Magnetic moments of Dy2NiRuO6 (P21/c)

The starting structure is Materials Project mp-1213197.

VASP relaxed the atoms and the lattice in PBE+U, with PBE PAW potentials (O, Ni_pv, Ru_pv, Dy_3), a 520 eV cutoff, Gaussian smearing of 0.05 eV, U = 6.2 eV on Ni d and 5×4×3 k-points along the computed cell's own vectors. r2SCAN was run once at that geometry, with no U, from the same starting spins. The spins are collinear and spin–orbit coupling is left out, so no moment has an orbital part. An atom's moment is the part within a sphere round it, so the atoms' moments needn't add up to the cell's. In a test, such moments on V to Ni lay typically 0.2 to 0.4 μB from measured ordered moments. In a test, a search of spin orders like the one below ended with antiparallel spins for three in four known antiferromagnets, and with parallel ones for seven in eight ferromagnets.

Computing times, on virtual CPUs of a shared server
Method | k-points | Work | Runs | Total CPU time
PBE+U (VASP) | 5×4×3 | 1 cell of 20 atoms, relaxed | 9 | 4.5 h
r2SCAN (VASP) | 5×4×3 | 1 cell of 20 atoms, fixed geometry | 1 | 55 min
A total includes any relaxation, mostly from another method's geometry, and further runs for band edges, spin states, other properties or references, whose cells and meshes can differ.

The 4f electrons of Dy are frozen in the core, as in Dy³⁺, so no computed moment includes theirs. By Hund's rules the free ion has 10 μB, from spin and orbit together, and a crystal's field can lower that. In a metal, r2SCAN tends to overstate moments. The PBE+U formation energy is against the pure elements, each relaxed by the same method but with no U on Ni. It includes the fitted corrections of Wang et al. (2021) that the Materials Project uses: −0.687 eV for each O and −2.541 eV for each Ni. In a test on known compounds, such values lay typically 0.05 eV per atom from measured enthalpies, and over 0.18 in one case of ten. It doesn't show whether the crystal is stable against other compounds.

Net spin moment of the 20-atom cell, without the 4f electrons of Dy: PBE+U gives 0.00 μB, r2SCAN gives 0.01 μB
Formation energy: PBE+U gives −2.689 eV/atom
Volume: PBE+U gives 11.52 Å³ per atom

In PBE+U the state given has antiparallel spins that cancel, and no gap or one of under 0.1 eV. Its spins started with sizes of 3 μB on Ni and 2 μB on Ru. The crystal was first relaxed from a start with parallel spins, and two other patterns of signs were then tried at that geometry. The lower lay 35 meV per atom of Ni or Ru below the first state, so it was relaxed in its turn and is the one given. The first had parallel spins, with a net moment of 8.00 μB for this cell. An order that wasn't tried may lie lower. The relaxation kept the symmetry of the atoms and their starting spins. Any distortions of under 0.02 Å were then averaged out.

The crystal is monoclinic (P21/c). Its 20-atom cell in JSON:
{"lattice_angstrom": [[5.2856, 0.0, -0.0046], [0.0, 5.7385, 0.0], [-5.2906, 0.0, 7.6014]], "species": ["O", "O", "O", "O", "O", "O", "O", "O", "O", "O", "O", "O", "Ni", "Ni", "Ru", "Ru", "Dy", "Dy", "Dy", "Dy"], "fractional": [[0.8784, 0.9567, 0.7548], [0.1216, 0.0433, 0.2452], [0.1216, 0.4567, 0.7452], [0.8784, 0.5433, 0.2548], [0.7575, 0.303, 0.9374], [0.2425, 0.697, 0.0626], [0.2425, 0.803, 0.5626], [0.7575, 0.197, 0.4374], [0.6288, 0.8107, 0.9417], [0.3712, 0.1893, 0.0583], [0.3712, 0.3107, 0.5583], [0.6288, 0.6893, 0.4417], [0.5, 0.0, 0.5], [0.5, 0.5, 0.0], [0.0, 0.0, 0.0], [0.0, 0.5, 0.5], [0.7223, 0.5795, 0.7491], [0.2777, 0.4205, 0.2509], [0.2777, 0.0795, 0.7509], [0.7223, 0.9205, 0.2491]]}

Spin moments in μB, without the 4f electrons of Dy, in the same order of atoms:
PBE+U: −0.06 −0.06 −0.06 −0.06 −0.03 −0.03 −0.03 −0.03 −0.04 −0.04 −0.04 −0.04 1.74 1.74 −1.34 −1.34 −0.02 −0.02 −0.02 −0.02
r2SCAN: 0.04 0.04 0.04 0.04 −0.01 −0.01 −0.01 −0.01 0.02 0.02 0.02 0.02 −1.58 −1.58 1.40 1.40 0.01 0.01 0.01 0.01